Relaxed structures: Pb2ZrTiO6

In Pb2ZrTiO6, every Zr atom was replaced by Sn or Hf. Each began in the structure of Pb2ZrTiO6, and the atoms and the lattice relaxed within its symmetry.

Pb2SnTiO6 (P4mm), relaxed in PBEsol (VASP):
{"group": "P4mm", "cell": {"a": 3.993, "c": 8.175}, "sites": [["O", "1b", 0.5, 0.5, 0.0245], ["O", "1b", 0.5, 0.5, 0.5041], ["O", "2c", 0, 0.5, 0.2596], ["O", "2c", 0, 0.5, 0.736], ["Pb", "1a", 0, 0, 0.0683], ["Pb", "1a", 0, 0, 0.5407], ["Sn", "1b", 0.5, 0.5, 0.7795], ["Ti", "1b", 0.5, 0.5, 0.2819]]}

Pb2SnTiO6 (P4mm), relaxed in r2SCAN (VASP):
{"group": "P4mm", "cell": {"a": 3.996, "c": 8.147}, "sites": [["O", "1b", 0.5, 0.5, 0.023], ["O", "1b", 0.5, 0.5, 0.5053], ["O", "2c", 0, 0.5, 0.2586], ["O", "2c", 0, 0.5, 0.7384], ["Pb", "1a", 0, 0, 0.0672], ["Pb", "1a", 0, 0, 0.5428], ["Sn", "1b", 0.5, 0.5, 0.7774], ["Ti", "1b", 0.5, 0.5, 0.2805]]}

Pb2SnTiO6 (P4mm), relaxed in PBEsol+U (SIESTA):
{"group": "P4mm", "cell": {"a": 4.018, "c": 8.221}, "sites": [["O", "1b", 0.5, 0.5, 0.0272], ["O", "1b", 0.5, 0.5, 0.5057], ["O", "2c", 0, 0.5, 0.2602], ["O", "2c", 0, 0.5, 0.7342], ["Pb", "1a", 0, 0, 0.0666], ["Pb", "1a", 0, 0, 0.5385], ["Sn", "1b", 0.5, 0.5, 0.7811], ["Ti", "1b", 0.5, 0.5, 0.2824]]}

Pb2HfTiO6 (P4mm), unstable to distortion according to a learned potential, relaxed in PBEsol (VASP):
{"group": "P4mm", "cell": {"a": 3.998, "c": 8.251}, "sites": [["Hf", "1b", 0.5, 0.5, 0.7832], ["O", "1b", 0.5, 0.5, 0.0218], ["O", "1b", 0.5, 0.5, 0.5001], ["O", "2c", 0, 0.5, 0.2568], ["O", "2c", 0, 0.5, 0.7374], ["Pb", "1a", 0, 0, 0.0709], ["Pb", "1a", 0, 0, 0.5436], ["Ti", "1b", 0.5, 0.5, 0.2824]]}

Pb2HfTiO6 (P4mm), unstable to distortion according to a learned potential, relaxed in PBEsol+U (Quantum ESPRESSO):
{"group": "P4mm", "cell": {"a": 4.014, "c": 8.224}, "sites": [["Hf", "1b", 0.5, 0.5, 0.7821], ["O", "1b", 0.5, 0.5, 0.0231], ["O", "1b", 0.5, 0.5, 0.5008], ["O", "2c", 0, 0.5, 0.256], ["O", "2c", 0, 0.5, 0.7381], ["Pb", "1a", 0, 0, 0.071], ["Pb", "1a", 0, 0, 0.5445], ["Ti", "1b", 0.5, 0.5, 0.2805]]}

Pb2HfTiO6 (P4mm), unstable to distortion according to a learned potential, relaxed in r2SCAN (VASP):
{"group": "P4mm", "cell": {"a": 3.999, "c": 8.308}, "sites": [["Hf", "1b", 0.5, 0.5, 0.7843], ["O", "1b", 0.5, 0.5, 0.0202], ["O", "1b", 0.5, 0.5, 0.499], ["O", "2c", 0, 0.5, 0.255], ["O", "2c", 0, 0.5, 0.7367], ["Pb", "1a", 0, 0, 0.0735], ["Pb", "1a", 0, 0, 0.547], ["Ti", "1b", 0.5, 0.5, 0.2827]]}
